Computed properties of CdHgMgZnSe4 (Aem2)

This crystal was derived from CdHgZn2Se4 (Pmm2; itself made from CdSe by substitution) by replacing 50% of the Zn by Mg in an ordered pattern.

Method
Structure relaxed by PBE in a DFT program. Also run on that structure: the hybrid HSE06 and r2SCAN. Relaxed separately: the machine-learned potential PET-MAD-S 1.6.

Computing times, on virtual CPUs of a shared Intel Xeon (Granite Rapids) server
Method | k-points | One run
PBE | 4×4×3 | 2.2 min on 2 CPUs
r2SCAN | 4×4×3 | 1.8 min on 2 CPUs
HSE06 | 2×2×2 | 3 min on 6 CPUs
PET-MAD-S 1.6 | n/a | under 1 s on 1 CPU
One run is the wall time to compute the 16-atom cell from scratch, at fixed geometry with those k-points, plus any analysis of its bands, orbitals and charges, which differs between methods.

Spin-orbit coupling is left out of the properties listed below, though the crystal holds Hg.

Structure
Orthorhombic, Aem2 (No. 39), with a = 8.553 Å, b = 8.557 Å, c = 12.061 Å
Mg 4c (0.250, 1/4, 1/4)
Zn 4c (0.248, 1/4, 0.7500)
Se 8d (0.248, 0.008, 0.6346), 4c (0.509, 1/4, 0.3643), 4c (0.007, 1/4, 0.8667)
Cd 4a (0, 0, 0.4995)
Hg 4b (1/2, 0, 0.0004)

Mg has 4 Se at 2.61 Å; Zn has 4 Se at 2.49 to 2.50 Å; Cd has 4 Se at 2.67 Å.

Stability
At 0 K, PET-MAD-S 1.6 finds no imaginary vibration at the zone centre.

Properties
Band gap (eV): PBE gives 0.63, HSE06 gives 1.54, r2SCAN gives 1.07
Formation energy (eV/atom): PBE gives −0.689, PET-MAD-S 1.6 gives −0.829
Volume per atom (Å³): PBE gives 27.58, PET-MAD-S 1.6 gives 26.76
Bulk modulus (GPa): PET-MAD-S 1.6 gives 50
Harmonic-mean electron mass (m_e): PBE gives 0.074, r2SCAN gives 0.110
Harmonic-mean hole mass (m_e): PBE gives 0.19, r2SCAN gives 0.27

In PBE the gap is direct in this ordered cell; the valence edge is mainly Se p.